Crystal record: TaHfSi2P2 (P4mm)

TaHfSi2P2 was modelled from TaNbSi2P2 (P4mm) by replacing Nb by Hf.

The geometry is from PBEsol (420 eV cutoff) under symmetry constraints. Values from the machine-learned potential PET-OMAD-S follow a separate relaxation.

Computing times, on virtual CPUs of a shared AMD EPYC server
Method | k-points | One run
PBEsol | 11×11×5 | 30 s on 1 CPU
r2SCAN | 11×11×5 | 53 s on 1 CPU
HSE06 | 9×9×4 | 76 s on 2 CPUs
PET-OMAD-S | n/a | under 1 s on 1 CPU
One run is the wall time to compute the 6-atom cell from scratch, at fixed geometry with those k-points, plus any analysis of its bands, orbitals and charges, which differs between methods.

The formation energy's elemental references include orthorhombic P. The plasma energy is the unscreened one, from the bands' slopes on the Fermi surface, which was sampled on a fine grid of its own, and not on the k-mesh. It is not the plasmon's energy, which is shifted by transitions between bands. Among metals that have been measured, Drude fits to optical data mostly come within 10% of such values for simple and noble metals. They are up to about 40% lower for transition metals and their compounds, and lower still for strongly correlated ones. The mean over directions is a root mean square, and can be far from the value in any one direction: here the values in the basal plane and along c differ by a factor of up to 2.1. Spin-orbit coupling can matter with Hf and Ta: in tests on metals with 5d elements, it lowered the plasma energy by 5% typically and 17% at most. The product ρλ of resistivity and mean free path follows from the Fermi surface alone, which was sampled on a fine grid of its own, and not on the k-mesh. It assumes one mean free path λ for all electrons, and gives neither ρ nor λ by itself. The smaller it is, the less resistivity a thin film's or wire's surfaces add. As a guide to real films it is rough: among metals that have been measured, fits to resistivity against thickness match it for some, and are larger for most, at times tenfold. The mean over directions is a harmonic one, and can be far from the value in any one direction: here the values in the basal plane and along c differ by a factor of up to 3.4. Spin-orbit coupling can matter with Hf and Ta: in tests on W and Pt, it raised ρλ by 10 to 25%.

{"space_group": "P4mm (No. 99)", "abc_angstrom": [3.434, 3.434, 7.878], "angles": [90, 90, 90], "sites": [["Si", "2c", 0, 0.5, 0.7415], ["P", "1a", 0, 0, 0.3356], ["P", "1b", 0.5, 0.5, 0.1266], ["Hf", "1b", 0.5, 0.5, 0.465], ["Ta", "1a", 0, 0, 0.0027]]}

Property | Method and value
Formation energy (eV/atom) | PBEsol gives −0.800, PET-OMAD-S gives −0.808
Volume per atom (Å³) | PBEsol gives 15.49, PET-OMAD-S gives 15.53
Drude plasma energy (mean over directions), in eV | PBEsol gives 3.96
Resistivity times mean free path, ρλ (mean over directions), in 10⁻¹⁶ Ω m² | PBEsol gives 22.0

It has no band gap in PBEsol. It has none in HSE06 either.

At 0 K, PBEsol finds an imaginary vibration in a supercell of 192 atoms, which may only come from too few k-points.